Relaxed structures: In2Ga2PAs3

In In2Ga2PAs3, one In atom in 8 was replaced by Al, Ti or Pb. All runs used one cell of 32 atoms, in which the atoms and the lattice relaxed.

In2Ga2PAs3 (Amm2), relaxed in r2SCAN:
{"group": "Amm2", "cell": {"a": 4.107, "b": 8.247, "c": 11.735}, "sites": [["As", "2a", 0, 0, 0.8845], ["As", "4e", 0.5, 0.2497, 0.6147], ["Ga", "2b", 0.5, 0, 0.0004], ["Ga", "2b", 0.5, 0, 0.496], ["In", "4d", 0, 0.2454, 0.2522], ["P", "2a", 0, 0, 0.3853]]}

In2Ga2PAs3 (Amm2), relaxed in PBEsol:
{"group": "Amm2", "cell": {"a": 4.096, "b": 8.231, "c": 11.689}, "sites": [["As", "2a", 0, 0, 0.8843], ["As", "4e", 0.5, 0.2496, 0.6147], ["Ga", "2b", 0.5, 0, 0.0005], ["Ga", "2b", 0.5, 0, 0.4958], ["In", "4d", 0, 0.2452, 0.2524], ["P", "2a", 0, 0, 0.3852]]}

In2Ga2PAs3 (Amm2), relaxed in HSE06:
{"group": "Amm2", "cell": {"a": 4.114, "b": 8.253, "c": 11.75}, "sites": [["As", "2a", 0, 0, 0.8842], ["As", "4e", 0.5, 0.2497, 0.6152], ["Ga", "2b", 0.5, 0, 0.0004], ["Ga", "2b", 0.5, 0, 0.4959], ["In", "4d", 0, 0.2454, 0.2522], ["P", "2a", 0, 0, 0.3848]]}

In2Ga2PAs3 (Amm2), relaxed in CAM-B3LYP:
{"group": "Amm2", "cell": {"a": 4.109, "b": 8.234, "c": 11.743}, "sites": [["As", "2a", 0, 0, 0.884], ["As", "4e", 0.5, 0.2498, 0.6156], ["Ga", "2b", 0.5, 0, 0.0002], ["Ga", "2b", 0.5, 0, 0.4962], ["In", "4d", 0, 0.2457, 0.252], ["P", "2a", 0, 0, 0.3844]]}

Al substituting for In in In2Ga2PAs3 (Amm2), 1 in 8, relaxed in r2SCAN:
32
Lattice="0 -8.2104 -0.002 8.1805 -4.1038 5.8328 -8.1805 4.1066 5.8348" pbc="T T T"
As -1.948 -6.157 1.44
As 1.948 -6.157 1.44
In 4.097 -10.224 2.944
Al 0 -6.202 2.948
In 4.102 -6.193 2.936
In -4.097 -2.014 2.946
In 0 -2.014 2.948
In -4.102 2.017 2.938
P 0 -8.115 4.404
As 0 -4.2 4.394
P 4.117 -8.212 4.505
As -4.117 -4.1 4.498
As 4.117 -4.1 4.498
P -4.117 -0.002 4.507
Ga 2.038 -8.187 5.749
Ga 6.155 -8.228 5.82
Ga -2.032 -4.12 5.797
Ga 2.032 -4.12 5.797
Ga -6.155 -0.017 5.822
Ga -2.038 0.023 5.751
Ga -6.154 -4.086 5.876
Ga 6.154 -4.086 5.876
As -2.036 -2.048 7.128
As 2.036 -2.048 7.128
As -2.043 -6.157 7.162
As 2.043 -6.157 7.162
As 6.134 -6.161 7.18
As -6.134 2.05 7.182
In 0 -6.119 8.774
In 0 -2.088 8.768
P 0 -4.105 10.335
As 0 0.002 10.327

Al substituting for In in In2Ga2PAs3 (Amm2), 1 in 8, relaxed in PBEsol:
32
Lattice="0 -8.1932 -0.0018 8.1596 -4.0953 5.8111 -8.1596 4.0979 5.813" pbc="T T T"
As -1.945 -6.142 1.433
As 1.945 -6.142 1.433
In 4.086 -10.201 2.935
Al 0 -6.192 2.94
In 4.091 -6.182 2.926
In -4.086 -2.008 2.937
In 0 -2.008 2.937
In -4.091 2.011 2.928
P 0 -8.103 4.392
As 0 -4.188 4.378
P 4.105 -8.195 4.487
As -4.106 -4.092 4.479
As 4.106 -4.092 4.479
P -4.105 -0.002 4.489
Ga 2.033 -8.171 5.727
Ga -2.033 0.022 5.729
Ga 6.138 -8.211 5.795
Ga -2.026 -4.111 5.777
Ga 2.026 -4.111 5.777
Ga -6.138 -0.018 5.797
Ga -6.137 -4.076 5.854
Ga 6.137 -4.076 5.854
As -2.039 -6.145 7.137
As 2.039 -6.145 7.137
As -2.031 -2.043 7.104
As 2.031 -2.043 7.104
As 6.118 -6.149 7.152
As -6.118 2.045 7.154
In 0 -6.105 8.743
In 0 -2.086 8.737
P 0 -4.096 10.295
As 0 0.002 10.287

Al substituting for In in In2Ga2PAs3 (Amm2), 1 in 8, relaxed in HSE06:
32
Lattice="0 -8.2171 -0.002 8.1934 -4.1071 5.8408 -8.1934 4.11 5.8428" pbc="T T T"
As -1.953 -6.161 1.444
As 1.953 -6.161 1.444
In 4.104 -10.232 2.948
In 4.106 -6.199 2.941
In -4.106 2.018 2.943
Al 0 -6.208 2.952
In -4.104 -2.015 2.95
In 0 -2.015 2.951
P 0 -8.124 4.408
As 0 -4.201 4.398
P 4.122 -8.219 4.505
As -4.123 -4.104 4.5
As 4.123 -4.104 4.5
P -4.122 -0.002 4.507
Ga 2.041 -8.194 5.757
Ga 6.164 -8.234 5.826
Ga -2.035 -4.123 5.807
Ga 2.035 -4.123 5.807
Ga -6.164 -0.017 5.828
Ga -2.041 0.023 5.759
Ga -6.164 -4.089 5.882
Ga 6.164 -4.089 5.882
As -2.04 -2.049 7.145
As 2.04 -2.049 7.145
As -2.046 -6.162 7.178
As 2.046 -6.162 7.178
As 6.144 -6.166 7.195
As -6.144 2.051 7.197
In 0 -6.124 8.787
In 0 -2.09 8.78
P 0 -4.108 10.342
As 0 0.002 10.336

Al substituting for In in In2Ga2PAs3 (Amm2), 1 in 8, relaxed in CAM-B3LYP:
32
Lattice="0 -8.1972 -0.0017 8.1857 -4.0974 5.838 -8.1857 4.0998 5.8397" pbc="T T T"
As -1.953 -6.147 1.444
As 1.953 -6.147 1.444
In 4.1 -10.211 2.944
Al 0 -6.19 2.948
In 4.1 -6.181 2.938
In -4.1 -2.014 2.946
In 0 -2.014 2.946
In -4.1 2.016 2.939
P 0 -8.107 4.403
As 0 -4.188 4.397
P 4.117 -8.2 4.498
As -4.117 -4.094 4.495
As 4.117 -4.094 4.495
P -4.117 -0.002 4.5
Ga 2.04 -8.175 5.759
Ga 6.158 -8.212 5.824
Ga -2.034 -4.113 5.805
Ga 2.034 -4.113 5.805
Ga -6.158 -0.015 5.826
Ga -2.04 0.022 5.761
Ga -6.157 -4.081 5.876
Ga 6.157 -4.081 5.876
As -2.039 -2.045 7.149
As 2.039 -2.045 7.149
As -2.044 -6.147 7.18
As 2.044 -6.147 7.18
As 6.138 -6.15 7.196
As -6.138 2.048 7.198
In 0 -6.112 8.78
In 0 -2.082 8.774
P 0 -4.098 10.332
As 0 0.002 10.329

Ti substituting for In in In2Ga2PAs3 (Amm2), 1 in 8, spin-polarized, relaxed in r2SCAN:
32
Lattice="0 -8.207 0.0053 8.1472 -4.1072 5.901 -8.1472 4.0998 5.8957" pbc="T T T"
In 4.071 -10.221 2.984
Ti 0 -6.23 3.008
In 4.007 -6.197 2.978
In -4.071 -2.014 2.979
In 0 -2.015 2.985
In -4.007 2.01 2.973
P 0 -8.163 4.549
As 0 -4.179 4.501
As -4.074 -4.104 4.538
As 4.074 -4.104 4.538
P -4.071 -0.002 4.548
P 4.071 -8.209 4.553
Ga -6.114 0.004 5.845
Ga 2.039 -8.217 5.867
Ga 6.114 -8.203 5.851
Ga -6.116 -4.101 5.902
Ga -2.031 -4.106 5.901
Ga 2.031 -4.106 5.901
Ga 6.116 -4.101 5.902
Ga -2.039 -0.01 5.862
As -6.113 2.051 7.248
As 6.236 -10.25 7.27
As -2.041 -6.16 7.256
As 2.041 -6.16 7.256
As 6.113 -6.156 7.253
As -2.069 -2.059 7.262
As 2.069 -2.059 7.262
As -6.236 -2.043 7.265
In 0 -6.121 8.874
In 0 -2.095 8.866
P 0 -4.103 10.435
As 0 -0.008 10.42

Ti substituting for In in In2Ga2PAs3 (Amm2), 1 in 8, spin-polarized, relaxed in PBEsol:
32
Lattice="0 -8.1937 0.0064 8.1221 -4.1014 5.8742 -8.1221 4.0923 5.8678" pbc="T T T"
As -1.89 -6.129 1.386
As 1.89 -6.129 1.386
In 4.06 -10.202 2.971
Ti 0 -6.228 2.997
In 4 -6.191 2.972
In -4.06 -2.008 2.965
In 0 -2.01 2.975
In -4 2.003 2.966
P 4.063 -8.199 4.533
P 0 -8.138 4.511
As 0 -4.195 4.455
As -4.066 -4.094 4.517
As 4.066 -4.094 4.517
P -4.063 -0.006 4.527
Ga 2.032 -8.202 5.834
Ga 6.097 -8.188 5.825
Ga -6.097 0.006 5.819
Ga -2.032 -0.009 5.827
Ga -6.1 -4.093 5.884
Ga -2.023 -4.104 5.869
Ga 2.023 -4.104 5.869
Ga 6.1 -4.093 5.884
As -2.034 -6.152 7.219
As 2.034 -6.152 7.219
As 6.094 -6.148 7.221
As -2.059 -2.057 7.224
As 2.059 -2.057 7.224
As -6.094 2.046 7.215
In 0 -6.109 8.832
In 0 -2.095 8.83
As 0 -8.199 10.378
P 0 -4.1 10.387

Ti substituting for In in In2Ga2PAs3 (Amm2), 1 in 8, spin-polarized, relaxed in HSE06:
32
Lattice="0 -8.2166 0.0054 8.1642 -4.1121 5.9057 -8.1642 4.1046 5.9004" pbc="T T T"
In 4.079 -10.233 2.988
Ti 0 -6.243 3.011
In 4.016 -6.204 2.978
In -4.079 -2.016 2.982
In 0 -2.022 2.99
In -4.016 2.013 2.973
P 4.078 -8.217 4.55
As 0 -4.18 4.51
As -4.081 -4.109 4.537
As 4.081 -4.109 4.537
P -4.078 0 4.544
P 0 -8.184 4.557
Ga -6.127 0.007 5.847
Ga 2.046 -8.227 5.874
Ga 6.127 -8.21 5.852
Ga -6.129 -4.106 5.905
Ga -2.036 -4.11 5.908
Ga 2.036 -4.11 5.908
Ga 6.129 -4.106 5.905
Ga -2.046 -0.011 5.868
As 6.241 -10.261 7.271
As -2.046 -6.167 7.268
As 2.046 -6.167 7.268
As 6.126 -6.163 7.265
As -2.073 -2.061 7.275
As 2.073 -2.061 7.275
As -6.241 -2.044 7.266
As -6.126 2.054 7.259
In 0 -6.128 8.882
In 0 -2.097 8.871
P 0 -4.107 10.436
As 0 -0.009 10.423

Ti substituting for In in In2Ga2PAs3 (Amm2), 1 in 8, spin-polarized, relaxed in CAM-B3LYP:
32
Lattice="0 -8.2013 0.0042 8.1668 -4.1036 5.8981 -8.1668 4.0978 5.8939" pbc="T T T"
In 4.08 -10.217 2.98
Ti 0 -6.221 2.997
In 4.028 -6.187 2.972
In -4.08 -2.015 2.976
In 0 -2.021 2.983
In -4.028 2.014 2.968
P 0 -8.172 4.549
P 4.079 -8.201 4.538
As 0 -4.161 4.511
As -4.081 -4.101 4.53
As 4.081 -4.101 4.53
P -4.079 0 4.534
Ga 6.129 -8.195 5.846
Ga -6.129 0.006 5.841
Ga 2.047 -8.21 5.869
Ga -6.13 -4.1 5.895
Ga -2.038 -4.102 5.902
Ga 2.038 -4.102 5.902
Ga 6.13 -4.1 5.895
Ga -2.047 -0.009 5.864
As 6.223 -10.244 7.261
As -2.046 -6.154 7.265
As 2.046 -6.154 7.265
As 6.128 -6.151 7.26
As -2.069 -2.056 7.269
As 2.069 -2.056 7.269
As -6.223 -2.042 7.257
As -6.128 2.051 7.256
In 0 -6.119 8.868
In 0 -2.089 8.857
P 0 -4.098 10.418
As 0 -0.008 10.41

Pb substituting for In in In2Ga2PAs3 (Amm2), 1 in 8, relaxed in r2SCAN:
32
Lattice="0 -8.2843 0.0086 8.2426 -4.1482 5.915 -8.2426 4.136 5.9064" pbc="T T T"
In 0 -2.035 2.942
In 4.121 -10.319 2.986
Pb 0 -6.256 3.024
In 4.091 -6.257 3.004
In -4.121 -2.035 2.977
In -4.091 2.027 2.995
As -4.1 -4.141 4.542
As 4.1 -4.141 4.542
P -4.094 -0.007 4.547
P 4.094 -8.291 4.555
As 0 -4.028 4.632
P 0 -0.136 4.646
Ga 6.171 -8.271 5.829
Ga -6.171 0.014 5.821
Ga 2.073 -8.322 5.906
Ga -6.175 -4.16 5.884
Ga 6.175 -4.16 5.884
Ga -2.073 -0.038 5.898
Ga -2.08 -4.13 5.957
Ga 2.08 -4.13 5.957
As 6.121 -10.35 7.191
As -6.121 -2.066 7.182
As -6.172 2.065 7.247
As -2.059 -6.227 7.272
As 2.059 -6.227 7.272
As 6.172 -6.219 7.255
As -2.084 -2.079 7.319
As 2.084 -2.079 7.319
In 0 -6.182 8.894
In 0 -2.121 8.896
As 0 -8.292 10.451
P 0 -4.15 10.456

Pb substituting for In in In2Ga2PAs3 (Amm2), 1 in 8, relaxed in PBEsol:
32
Lattice="0 -8.2651 0.0152 8.2278 -4.1434 5.8884 -8.2278 4.1217 5.8732" pbc="T T T"
In 0 -2.028 2.921
In 4.117 -10.298 2.98
Pb 0 -6.238 3.011
In 4.093 -6.249 3.001
In -4.117 -2.033 2.965
In -4.093 2.016 2.986
P 4.093 -8.279 4.541
As -4.099 -4.133 4.524
As 4.099 -4.133 4.524
P -4.093 -0.014 4.526
As 0 -4.019 4.605
P 0 -0.124 4.608
Ga 6.165 -8.257 5.806
Ga -6.165 0.008 5.791
Ga 2.072 -8.307 5.876
Ga -6.169 -4.157 5.862
Ga 6.169 -4.157 5.862
Ga -2.079 -4.13 5.928
Ga 2.079 -4.131 5.928
Ga -2.072 -0.042 5.861
As 6.11 -10.33 7.175
As -2.054 -6.22 7.239
As 2.054 -6.22 7.239
As 6.157 -6.211 7.226
As -6.11 -2.065 7.16
As -6.157 2.054 7.211
As -2.077 -2.078 7.279
As 2.077 -2.078 7.279
In 0 -6.176 8.854
In 0 -2.128 8.853
As 0 -8.282 10.403
P 0 -4.15 10.406

Pb substituting for In in In2Ga2PAs3 (Amm2), 1 in 8, relaxed in HSE06:
32
Lattice="0 -8.2901 0.0145 8.2528 -4.1554 5.9242 -8.2528 4.1347 5.9096" pbc="T T T"
In 4.125 -10.33 2.997
Pb 0 -6.266 3.031
In 4.095 -6.265 3.01
In -4.125 -2.04 2.982
In 0 -2.042 2.95
In -4.095 2.025 2.996
As -4.105 -4.148 4.544
As 4.105 -4.148 4.544
P -4.097 -0.009 4.544
P 4.097 -8.299 4.558
As 0 -4.042 4.631
P 0 -0.134 4.644
Ga 6.177 -8.279 5.84
Ga -6.177 0.011 5.826
Ga 2.075 -8.336 5.919
Ga -6.182 -4.163 5.894
Ga 6.182 -4.163 5.894
Ga -2.075 -0.046 5.904
Ga -2.082 -4.138 5.964
Ga 2.082 -4.138 5.964
As 6.135 -10.357 7.215
As -6.135 -2.067 7.2
As -2.062 -6.237 7.29
As 2.062 -6.237 7.29
As 6.181 -6.226 7.273
As -2.086 -2.087 7.334
As 2.086 -2.087 7.334
As -6.181 2.064 7.258
In 0 -6.194 8.908
In 0 -2.13 8.908
As 0 -8.305 10.464
P 0 -4.16 10.464
